Relaxed structures: SrIn2I4

In SrIn2I4, one I atom in 20 (3-fold site) was replaced by Se, Br or Te. All runs used one cell of 35 atoms, in which the atoms and the lattice relaxed.

SrIn2I4 (C2/m), relaxed in r2SCAN+rVV10 (our DFT code):
{"group": "C2/m", "cell": {"a": 15.237, "b": 4.735, "c": 10.352, "beta": 128.5}, "sites": [["I", "4i", 0.0857, 0, 0.3746], ["I", "4i", 0.1761, 0.5, 0.0798], ["In", "4i", 0.0893, 0.5, 0.6978], ["Sr", "2a", 0, 0, 0]]}

SrIn2I4 (C2/m), relaxed in rVV10 (our DFT code):
{"group": "C2/m", "cell": {"a": 15.205, "b": 4.761, "c": 10.171, "beta": 126.37}, "sites": [["I", "4i", 0.083, 0, 0.3767], ["I", "4i", 0.1764, 0.5, 0.0857], ["In", "4i", 0.1028, 0.5, 0.698], ["Sr", "2a", 0, 0, 0]]}

SrIn2I4 (C2/m), relaxed in BEEF-vdW (VASP):
{"group": "C2/m", "cell": {"a": 16.05, "b": 4.885, "c": 10.693, "beta": 126.28}, "sites": [["I", "4i", 0.0703, 0, 0.3586], ["I", "4i", 0.168, 0.5, 0.0794], ["In", "4i", 0.0998, 0.5, 0.7108], ["Sr", "2a", 0, 0, 0]]}

Se substituting for I (3-fold site) in SrIn2I4 (C2/m), 1 in 20, spin-polarized, relaxed in r2SCAN+rVV10 (our DFT code):
35
Lattice="6.4063 0 -8.3237 -8.901 0 -7.6005 -7.6537 11.7176 0.3616" pbc="T T T"
I -7.91 9.374 -14.982
In -5.756 2.395 -13.353
In -5.267 7.374 -13.273
I -3.568 0.015 -12.856
I -3.511 4.784 -12.842
I -0.294 2.369 -11.045
I -7.948 4.661 -10.683
In 1.769 0.026 -10.642
I -7.988 9.374 -10.647
In -5.885 7.004 -10.28
In -5.69 2.311 -10.142
I -3.496 9.374 -8.554
I -3.445 0.015 -8.48
I -3.472 4.712 -8.512
I -11.099 7.015 -8.119
Sr -1.248 2.392 -7.954
Sr -1.259 7.064 -7.956
Sr -1.259 11.684 -7.956
Sr -8.902 4.638 -7.592
I 0.96 0.038 -7.453
Sr -8.903 9.374 -7.501
I 0.957 4.736 -7.394
I -6.693 6.992 -7.091
I -6.697 2.294 -7.032
In -4.509 4.636 -5.391
In -4.501 9.374 -5.42
I -2.264 2.247 -4.88
I -2.321 7.015 -4.894
In -11.673 11.374 -4.949
Se -9.887 9.374 -4.644
I -6.637 7.048 -2.714
I -6.637 11.7 -2.714
In -4.443 4.719 -2.18
In -4.416 9.374 -2.209
I -2.225 2.319 -0.55

Se substituting for I (3-fold site) in SrIn2I4 (C2/m), 1 in 20, spin-polarized, relaxed in rVV10 (our DFT code):
35
Lattice="6.388 0 -8.3791 -8.8909 0 -7.6629 -7.6394 11.8375 0.3581" pbc="T T T"
I -7.916 9.47 -15.045
In -5.778 2.415 -13.467
In -5.284 7.422 -13.417
I -3.528 0.011 -12.937
I -3.463 4.798 -12.912
I -0.356 2.426 -11.137
I -7.996 4.677 -10.779
I -8.018 9.47 -10.752
In 1.786 0.037 -10.681
In -5.854 7.065 -10.322
In -5.68 2.327 -10.194
I -3.504 9.47 -8.692
I -3.417 0.032 -8.626
I -3.473 4.767 -8.633
I -11.056 7.07 -8.268
Sr -1.241 2.44 -8.005
Sr -1.271 7.146 -8.022
Sr -1.271 11.794 -8.022
Sr -8.881 4.662 -7.647
Sr -8.895 9.47 -7.578
I 0.937 0.041 -7.437
I 0.949 4.816 -7.374
I -6.702 7.062 -7.078
I -6.69 2.286 -7.016
In -4.53 9.47 -5.485
In -4.527 4.687 -5.447
In -11.672 11.518 -5.038
I -2.211 2.304 -4.891
I -2.276 7.091 -4.916
Se -9.83 9.47 -4.669
I -6.681 7.141 -2.766
I -6.681 11.799 -2.766
In -4.429 4.775 -2.173
In -4.373 9.47 -2.203
I -2.221 2.335 -0.612

Se substituting for I (3-fold site) in SrIn2I4 (C2/m), 1 in 20, spin-polarized, relaxed in BEEF-vdW (VASP):
35
Lattice="6.6412 0 -8.7617 -9.5067 0 -8.2154 -8.074 12.1566 0.2731" pbc="T T T"
Sr -10.948 12.143 -16.67
I -8.711 9.725 -16.052
In -6.246 2.479 -14.403
In -5.744 7.633 -14.34
I -3.944 4.998 -13.852
I -4.015 0.027 -13.845
I -0.398 2.44 -11.625
I -8.472 4.854 -11.352
I -8.493 9.725 -11.343
In 1.785 0.003 -11.174
In -6.289 7.291 -10.901
In -6.211 2.42 -10.751
I -3.663 0.005 -9.102
I -3.668 4.864 -9.087
I -3.664 9.725 -9.113
I -11.737 7.289 -8.829
Sr -1.437 2.443 -8.503
Sr -1.441 7.307 -8.454
Sr -9.511 4.851 -8.23
Sr -9.515 9.725 -8.179
I 0.791 0.016 -7.9
I 0.762 4.864 -7.846
I -7.312 2.43 -7.572
I -7.283 7.278 -7.626
In -4.814 4.815 -5.915
In -4.805 9.725 -5.928
In -12.385 11.818 -5.578
I -2.511 2.296 -5.364
I -2.583 7.267 -5.356
Se -10.562 9.725 -5.252
I -7.017 7.299 -2.826
I -7.017 12.151 -2.826
In -4.779 4.874 -2.263
In -4.765 9.725 -2.285
I -2.235 2.43 -0.599

Br substituting for I (3-fold site) in SrIn2I4 (C2/m), 1 in 20, relaxed in r2SCAN+rVV10 (our DFT code):
35
Lattice="6.208 0 -8.2449 -9.0372 0 -7.8578 -7.6226 11.8148 0.1936" pbc="T T T"
I -8.263 9.452 -15.32
In -6.06 2.372 -13.576
In -6.061 7.129 -13.577
I -3.833 0.007 -13.049
I -3.847 4.747 -13.04
I -0.377 2.35 -11.109
I -7.999 4.739 -10.915
I -8.066 9.452 -10.84
In -5.778 2.367 -10.383
In -5.824 7.117 -10.377
In -5.824 11.786 -10.377
I -3.589 9.452 -8.666
I -3.595 0.003 -8.639
I -3.6 4.726 -8.645
I -11.217 7.086 -8.446
Sr -1.409 7.086 -8.064
Sr -1.407 2.367 -8.047
Sr -9.03 4.722 -7.854
Sr -9.059 9.452 -7.735
I 0.782 4.731 -7.458
I 0.777 0.002 -7.437
I -6.84 2.358 -7.264
I -6.845 7.087 -7.243
In -4.646 4.717 -5.524
In -4.622 9.452 -5.533
In -12.269 11.774 -5.332
I -2.433 2.342 -4.988
I -2.419 7.082 -4.998
Br -10.269 9.452 -4.998
I -6.581 7.094 -2.876
I -6.581 11.809 -2.876
In -4.364 4.722 -2.331
In -4.354 9.452 -2.33
I -2.185 2.362 -0.594
Sr 0.006 0.002 -0.013

Br substituting for I (3-fold site) in SrIn2I4 (C2/m), 1 in 20, relaxed in rVV10 (our DFT code):
35
Lattice="5.9546 0 -8.1513 -9.2723 0 -8.2234 -7.6135 11.8717 -0.0361" pbc="T T T"
I -8.76 9.497 -15.708
In -6.731 7.156 -13.91
I -4.302 0.007 -13.303
I -4.316 4.768 -13.29
I -0.64 2.364 -11.259
I -8.253 4.759 -11.295
I -8.298 9.497 -11.217
In -5.831 2.383 -10.689
In -5.886 7.147 -10.681
In -13.431 9.497 -10.727
In -5.886 11.848 -10.681
I -3.82 0.008 -8.894
I -3.824 4.754 -8.901
I -11.434 7.115 -8.93
I -3.809 9.497 -8.931
Sr -1.653 2.38 -8.18
Sr -9.267 4.743 -8.216
Sr -1.649 7.121 -8.202
Sr -9.31 9.497 -8.093
I -7.095 2.371 -7.511
I 0.519 4.752 -7.475
I -7.103 7.125 -7.492
I -7.103 11.87 -7.492
In -12.686 11.839 -5.759
In 2.544 2.383 -5.685
In -5.069 4.74 -5.721
In -5.033 9.497 -5.733
Br -10.529 9.497 -5.346
I -2.658 2.355 -5.103
I -2.643 7.116 -5.116
I -6.58 7.125 -3.124
I -6.58 11.87 -3.124
In -4.172 4.74 -2.501
I -2.165 2.369 -0.714
Sr 0.01 0.002 -0.014

Br substituting for I (3-fold site) in SrIn2I4 (C2/m), 1 in 20, relaxed in BEEF-vdW (VASP):
35
Lattice="6.3095 0 -8.5959 -9.7415 0 -8.6113 -8.0255 12.1943 -0.0077" pbc="T T T"
I -9.258 9.755 -16.529
In -6.856 2.448 -14.717
In -6.822 7.369 -14.727
I -4.566 0.001 -14.12
I -4.56 4.894 -14.108
I -0.572 2.433 -11.681
I -8.598 4.883 -11.689
I -8.624 9.755 -11.656
In -6.301 2.441 -11.09
In -6.336 7.323 -11.081
In -14.32 9.755 -11.111
In -6.336 12.188 -11.081
I -3.906 0.016 -9.302
I -3.906 4.878 -9.288
I -11.932 7.301 -9.31
I -3.901 9.755 -9.308
Sr -9.736 -0.001 -8.614
Sr -1.708 2.446 -8.591
Sr -9.734 4.871 -8.599
Sr -1.711 7.317 -8.607
Sr -9.772 9.755 -8.539
I -7.539 2.43 -7.912
I 0.486 4.886 -7.904
I -7.554 7.32 -7.896
I -7.554 12.191 -7.896
In -5.14 4.869 -6.114
In -5.14 9.755 -6.122
In -13.131 12.142 -6.131
Br -11.036 9.755 -5.773
I -2.844 2.423 -5.504
I -2.85 7.315 -5.516
I -6.877 7.318 -3.099
I -6.877 12.193 -3.099
In -4.585 4.876 -2.486
I -2.19 2.439 -0.684

Te substituting for I (3-fold site) in SrIn2I4 (C2/m), 1 in 20, spin-polarized, relaxed in r2SCAN+rVV10 (our DFT code):
35
Lattice="6.3566 0 -8.3414 -8.907 0 -7.6806 -7.6318 11.7626 0.3304" pbc="T T T"
I -7.959 9.41 -15.126
In -5.831 2.374 -13.444
In -5.366 7.317 -13.401
I -3.633 0.007 -12.938
I -3.587 4.768 -12.944
I -0.328 2.387 -11.095
I -7.96 4.671 -10.765
I -7.909 9.41 -10.807
In 1.818 0.049 -10.666
In -5.814 7.008 -10.336
In -5.715 2.337 -10.229
I -3.474 0.024 -8.564
I -3.494 4.725 -8.554
I -3.521 9.41 -8.555
I -11.106 7.034 -8.234
Sr -1.275 2.397 -8.008
Sr -1.289 7.086 -7.986
Sr -1.289 11.735 -7.986
Sr -8.907 4.661 -7.678
Sr -8.909 9.41 -7.726
I 0.912 0.022 -7.505
I 0.923 4.748 -7.434
I -6.72 7.035 -7.174
I -6.709 2.309 -7.104
In -4.556 4.683 -5.433
In -4.556 9.41 -5.447
In -11.723 11.503 -5.06
I -2.312 2.29 -4.933
I -2.358 7.05 -4.927
Te -9.747 9.41 -4.566
I -6.634 7.064 -2.735
I -6.634 11.756 -2.735
In -4.44 4.72 -2.218
In -4.419 9.41 -2.241
I -2.219 2.333 -0.543

Te substituting for I (3-fold site) in SrIn2I4 (C2/m), 1 in 20, spin-polarized, relaxed in rVV10 (our DFT code):
35
Lattice="6.2864 0 -8.3609 -8.9553 0 -7.8103 -7.6208 11.8653 0.2753" pbc="T T T"
I -8.096 9.492 -15.252
In -5.976 2.398 -13.611
In -5.567 7.332 -13.636
I -3.655 4.788 -13.056
I -3.696 0.011 -13.05
I -0.415 2.42 -11.205
I -8.036 4.699 -10.93
I -8.013 9.492 -10.946
In 1.832 0.022 -10.699
In -5.788 7.097 -10.424
In -5.742 2.35 -10.337
I -3.487 0.024 -8.753
I -3.542 4.756 -8.71
I -3.572 9.492 -8.701
I -11.108 7.095 -8.477
Sr -1.316 2.426 -8.086
Sr -1.359 7.144 -8.066
Sr -1.359 11.841 -8.066
Sr -8.937 4.693 -7.81
Sr -8.939 9.492 -7.822
I 0.845 0.026 -7.473
I 0.859 4.812 -7.42
I -6.776 7.093 -7.197
I -6.762 2.308 -7.144
In -4.642 4.721 -5.526
In -4.636 9.492 -5.533
In -11.853 11.652 -5.275
I -2.32 2.331 -4.971
I -2.361 7.108 -4.964
Te -9.838 9.492 -4.636
I -6.694 7.148 -2.838
I -6.694 11.836 -2.838
In -4.408 4.769 -2.251
In -4.377 9.492 -2.264
I -2.208 2.363 -0.625

Te substituting for I (3-fold site) in SrIn2I4 (C2/m), 1 in 20, spin-polarized, relaxed in BEEF-vdW (VASP):
35
Lattice="6.5501 0 -8.7529 -9.5657 0 -8.3548 -8.0579 12.1815 0.199" pbc="T T T"
Sr -11.081 12.177 -16.869
I -8.863 9.745 -16.254
In -6.418 2.467 -14.561
In -6.046 7.515 -14.554
I -4.161 0.027 -13.973
I -4.127 4.961 -14.003
I -0.439 2.443 -11.687
I -8.497 4.866 -11.488
I -8.496 9.745 -11.488
In -6.251 7.326 -10.982
In -6.251 12.164 -10.982
In -6.255 2.435 -10.898
I -3.715 0.003 -9.217
I -3.731 4.872 -9.177
I -3.734 9.745 -9.154
I -11.773 7.306 -9.018
Sr -1.503 2.446 -8.579
Sr -1.515 7.313 -8.514
Sr -9.561 4.863 -8.38
Sr -9.561 9.745 -8.362
I 0.706 0.006 -7.934
I 0.691 4.872 -7.905
I -7.367 2.436 -7.706
I -7.352 7.303 -7.735
In -4.91 4.842 -6.007
In -4.884 9.745 -5.985
In -12.596 11.975 -5.801
I -2.62 2.348 -5.449
I -2.654 7.282 -5.419
Te -10.627 9.745 -5.166
I -7.007 7.311 -2.896
I -7.007 12.179 -2.896
In -4.747 4.874 -2.344
In -4.752 9.745 -2.347
I -2.223 2.437 -0.624
